Crystal record: CoPd2As (Pnma)

The starting structure is that of Pd3Si (Pnma), with the Pd on one of its sites replaced by Co, and Si replaced by As.

Method
VASP relaxed the atoms and the lattice in PBE, with PBE PAW potentials (Co, As, Pd), a 520 eV cutoff, Gaussian smearing of 0.1 eV and 5×4×5 k-points along the computed cell's own vectors. The spins are collinear and spin–orbit coupling is left out, so no moment has an orbital part. An atom's moment is the part within a sphere round it, so the atoms' moments needn't add up to the cell's. In a test, such moments on V to Ni lay typically 0.2 to 0.4 μB from measured ordered moments. In a test, a search of spin orders like the one below ended with antiparallel spins for three in four known antiferromagnets, and with parallel ones for seven in eight ferromagnets.

Computing times, on virtual CPUs of a shared Intel Xeon server
Method | k-points | Work | Runs | Total CPU time
PBE (VASP) | 5×4×5 | 1 cell of 16 atoms, relaxed | 9 | 2.8 h
A total includes any relaxation, mostly from another method's geometry, and further runs for band edges, spin states, other properties or references, whose cells and meshes can differ.

The PBE formation energy is against the pure elements, each relaxed by the same method, and has no fitted corrections. In a test on known compounds, such values lay typically 0.05 eV per atom from measured enthalpies, and over 0.18 in one case of ten. It doesn't show whether the crystal is stable against other compounds.

Structure
The crystal is orthorhombic (Pnma). Its 16-atom cell in extended XYZ format, in Å:
16
Lattice="5.5513 0 0 0 7.6483 0 0 0 5.485" pbc="T T T"
Co 0.061 1.912 5.091
Co 2.714 5.736 2.349
Co 2.837 1.912 3.136
Co 5.49 5.736 0.394
As 0.424 5.736 2.606
As 2.352 1.912 5.348
As 3.2 5.736 0.136
As 5.127 1.912 2.879
Pd 4.41 7.268 3.832
Pd 3.917 0.38 1.089
Pd 1.634 4.204 4.396
Pd 1.142 3.444 1.653
Pd 4.41 4.204 3.832
Pd 3.917 3.444 1.089
Pd 1.634 7.268 4.396
Pd 1.142 0.38 1.653

Spin moments in μB, in the same order of atoms:
PBE: 0.79 0.79 −0.79 −0.79 0.01 0.01 −0.01 −0.01 0.01 0.01 −0.01 −0.01 0.01 0.01 −0.01 −0.01

Results
Net spin moment of the 16-atom cell: PBE gives 0.00 μB
Formation energy: PBE gives −0.126 eV/atom
Volume: PBE gives 14.56 Å³ per atom

In PBE the state given has antiparallel spins that cancel, and no gap or one of under 0.1 eV. Its spins started with sizes of 2.5 μB on Co. The crystal was first relaxed from a start with parallel spins, and two other patterns of signs were then tried at that geometry. The lower lay 4 meV per atom of Co below the first state, so it was relaxed in its turn and is the one given. The first had no atom with a moment of 0.1 μB or more, with a net moment of 0.01 μB for this cell. So small a difference leaves the true order open. The relaxation kept the symmetry of the atoms and their starting spins. Any distortions of under 0.02 Å were then averaged out.